Relaxed structures: GaAlN2

The outermost plane of Ga on both faces of a (11-20) film of GaAlN2 was replaced by B, Sc or In. The film has 20 atoms in its cell. They relaxed, at the in-plane lattice that an earlier step gave it.

A (11-20) film of GaAlN2, about 8 Å thick, with B for the outermost Ga, relaxed in PBEsol (Quantum ESPRESSO):
20
Lattice="5.0957 0 0 0 5.4492 0 0 0 19.3991" pbc="T T F"
Al 2.465 2.993 6.845
N 0.661 3.094 6.776
N 3.553 4.439 6.831
B 4.978 4.309 7.074
Ga 5.056 1.78 8.022
N 0.599 5.356 7.976
N 3.08 1.776 8.11
Al 2.556 5.426 8.088
N 0.58 2.617 9.7
Al 2.488 2.691 9.7
N 3.056 4.527 9.7
Ga 5.051 4.477 9.7
N 3.08 1.776 11.289
Al 2.556 5.426 11.311
Ga 5.056 1.78 11.377
N 0.599 5.356 11.423
B 4.978 4.309 12.326
Al 2.465 2.993 12.554
N 0.661 3.094 12.623
N 3.553 4.439 12.568

A (11-20) film of GaAlN2, about 8 Å thick, with Sc for the outermost Ga, relaxed in PBEsol (Quantum ESPRESSO):
20
Lattice="5.0957 0 0 0 5.4492 0 0 0 19.3991" pbc="T T F"
Sc 0.049 4.575 6.345
N 0.66 2.665 6.474
N 3.141 4.521 6.563
Al 2.434 2.872 6.807
Ga 0.008 1.809 8.075
N 3.14 1.791 8.135
N 0.649 5.428 8.113
Al 2.557 5.432 8.104
N 0.653 2.7 9.7
Al 2.552 2.714 9.7
N 3.12 4.529 9.7
Ga 5.088 4.528 9.7
Ga 0.008 1.809 11.324
N 3.14 1.791 11.264
N 0.649 5.428 11.286
Al 2.557 5.432 11.295
Al 2.434 2.872 12.592
N 3.141 4.521 12.836
N 0.66 2.665 12.925
Sc 0.049 4.575 13.054

A (11-20) film of GaAlN2, about 8 Å thick, with In for the outermost Ga, relaxed in PBEsol (Quantum ESPRESSO):
20
Lattice="5.0957 0 0 0 5.4492 0 0 0 19.3991" pbc="T T F"
N 0.698 2.518 6.4
In 5.078 4.475 6.433
N 3.012 4.552 6.528
Al 2.439 2.844 6.751
Al 2.571 0.023 8.102
Ga 0.03 1.834 8.078
N 3.169 1.828 8.129
N 0.691 0.042 8.157
N 0.677 2.745 9.7
Al 2.579 2.753 9.7
Ga 0.005 4.559 9.7
N 3.148 4.568 9.7
N 0.691 0.042 11.242
Al 2.571 0.023 11.297
Ga 0.03 1.834 11.321
N 3.169 1.828 11.27
Al 2.439 2.844 12.648
N 3.012 4.552 12.871
N 0.698 2.518 12.999
In 5.078 4.475 12.966
